Relaxed structures: SnCdSeTe

Films of SnCdSeTe with (11-20) faces were cut to different thicknesses. Each has the bulk's composition, and bare surfaces. The in-plane lattice was held at the bulk's, and all atoms relaxed.

The (11-20) surface of SnCdSeTe (R3m), 4.3 Å film, relaxed in PBE:
8
Lattice="7.3998 -0.0119 0 -2.5141 7.0528 0 0 0 15.1728" pbc="T T F"
Te -1.088 3.09 6.188
Se 3.9 0.167 6.526
Sn 3.534 5.392 6.692
Cd -0.275 5.438 7.471
Cd 0.982 1.912 7.702
Sn 4.791 1.866 8.481
Se 2.643 3.693 8.647
Te -2.345 6.617 8.985

The (11-20) surface of SnCdSeTe (R3m), 6.5 Å film, relaxed in PBE:
12
Lattice="7.3998 -0.0119 0 -2.5141 7.0528 0 0 0 17.3455" pbc="T T F"
Te -0.137 3.677 5.97
Sn 2.407 5.172 6.258
Se 3.85 0.664 6.467
Cd 1.375 1.516 6.978
Sn 4.966 1.794 8.673
Se 2.696 3.728 8.673
Cd -0.701 4.427 8.673
Te 4.918 6.718 8.673
Cd 1.375 1.516 10.368
Se 3.85 0.664 10.878
Sn 2.407 5.172 11.088
Te -0.137 3.677 11.376

The (11-20) surface of SnCdSeTe (R3m), 8.7 Å film, relaxed in PBE:
16
Lattice="7.3998 -0.0119 0 -2.5141 7.0528 0 0 0 19.5183" pbc="T T F"
Te 6.153 3.191 5.915
Se 3.538 0.361 6.075
Sn 3.693 5.215 6.288
Cd 1.346 1.769 6.982
Cd 0.086 5.267 7.271
Sn 4.885 1.656 8.144
Se 2.33 3.898 8.248
Te 4.911 6.794 8.463
Te 6.168 3.268 11.055
Se 3.587 0.372 11.27
Sn 3.628 5.182 11.375
Cd 1.343 1.741 12.248
Cd 0.089 5.295 12.536
Sn 4.951 1.689 13.231
Se 2.281 3.888 13.443
Te 4.896 6.718 13.604
